Sr2Ag2In (P4/mbm)

The starting structure is a calculated one from the Alexandria database (agm002357961).

We optimised the atoms and lattice with plane-wave r2SCAN in our DFT code, keeping the symmetry. We then ran the hybrid HSE06 (our DFT code) on the result. For comparison we relaxed it with PBEsol (our DFT code) and the machine-learned potential PET-MAD-S 1.6.

Computing times, on virtual CPUs of a shared AMD EPYC server
Method | k-points | One run
r2SCAN (our DFT code) | 4×4×8 | 85 s on 1 CPU
r2SCAN (VASP) | 4×4×8 | not given
PBEsol (our DFT code) | 4×4×8 | 54 s on 1 CPU
r2SCAN (our DFT code, second run) | 4×4×8 | 45 s on 1 CPU
HSE06 (our DFT code) | 4×4×8 | 49 s on 8 CPUs
HISS (our DFT code) | 4×4×8 | 60 s on 8 CPUs
PET-MAD-S 1.6 | n/a | under 1 s on 1 CPU
One run is the wall time to compute the 10-atom cell from scratch, at fixed geometry with those k-points, plus any analysis of its bands, orbitals and charges, which differs between methods.

HSE06 tends to make a metal's bands too wide and its moments too large, so a GGA is often nearer to measurement. The density of states is a broadened average over interpolated bands, and can be 20% or more from the value at the Fermi level itself.

The crystal is tetragonal (P4/mbm). Its primitive cell in extended XYZ format, in Å:
10
Lattice="8.1854 0 0 0 8.1854 0 0 0 4.3018" pbc="T T T"
Sr 1.489 5.582 0
Sr 6.696 2.604 0
Sr 2.604 1.489 0
Sr 5.582 6.696 0
Ag 3.108 7.201 2.151
Ag 5.077 0.985 2.151
Ag 0.985 3.108 2.151
Ag 7.201 5.077 2.151
In 0 0 2.151
In 4.093 4.093 2.151

At 0 K, PBEsol finds no imaginary vibration at the zone centre.

Property | r2SCAN | HSE06 | PBEsol | PET-MAD-S 1.6
Formation energy (eV/atom) | −0.348 | n/a | −0.313 | −0.365
Volume per atom (Å³) | 28.82 | n/a | 27.66 | 28.95
Bulk modulus (GPa) | n/a | n/a | 38 | 34
Density of states at E_F (states/eV per atom) | 0.54 | 0.45 | 0.58 | n/a
Shear modulus (GPa) | n/a | n/a | 12 | 14
Highest phonon at Γ (cm⁻¹) | n/a | n/a | 148 | 138

It has no band gap in r2SCAN. It has none in HSE06 or HISS either.